Relaxed structures: LaAlO3

Shear strain was applied to LaAlO3 between [110] and [001]. The strain is the decrease of the right angle between them, in hundredths of a radian. Only the atoms relaxed in the strained cells.

LaAlO3 (Pm-3m), +0.75% shear strain between [110] and [001], relaxed in PBE (Quantum ESPRESSO):
{"group": "C2/m", "cell": {"a": 5.398, "b": 5.398, "c": 3.817, "beta": 90.43}, "sites": [["Al", "2a", 0, 0, 0], ["La", "2d", 0, 0.5, 0.5], ["O", "2c", 0, 0, 0.5], ["O", "4e", 0.25, 0.25, 0]]}

LaAlO3 (Pm-3m), +1.5% shear strain between [110] and [001], relaxed in PBE (Quantum ESPRESSO):
{"group": "C2/m", "cell": {"a": 5.398, "b": 5.398, "c": 3.817, "beta": 90.86}, "sites": [["Al", "2a", 0, 0, 0], ["La", "2d", 0, 0.5, 0.5], ["O", "2c", 0, 0, 0.5], ["O", "4e", 0.25, 0.25, 0]]}

LaAlO3 (Pm-3m), +2.25% shear strain between [110] and [001], relaxed in PBE (Quantum ESPRESSO):
{"group": "C2/m", "cell": {"a": 5.398, "b": 5.398, "c": 3.817, "beta": 91.29}, "sites": [["Al", "2a", 0, 0, 0], ["La", "2d", 0, 0.5, 0.5], ["O", "2c", 0, 0, 0.5], ["O", "4e", 0.25, 0.25, 0]]}
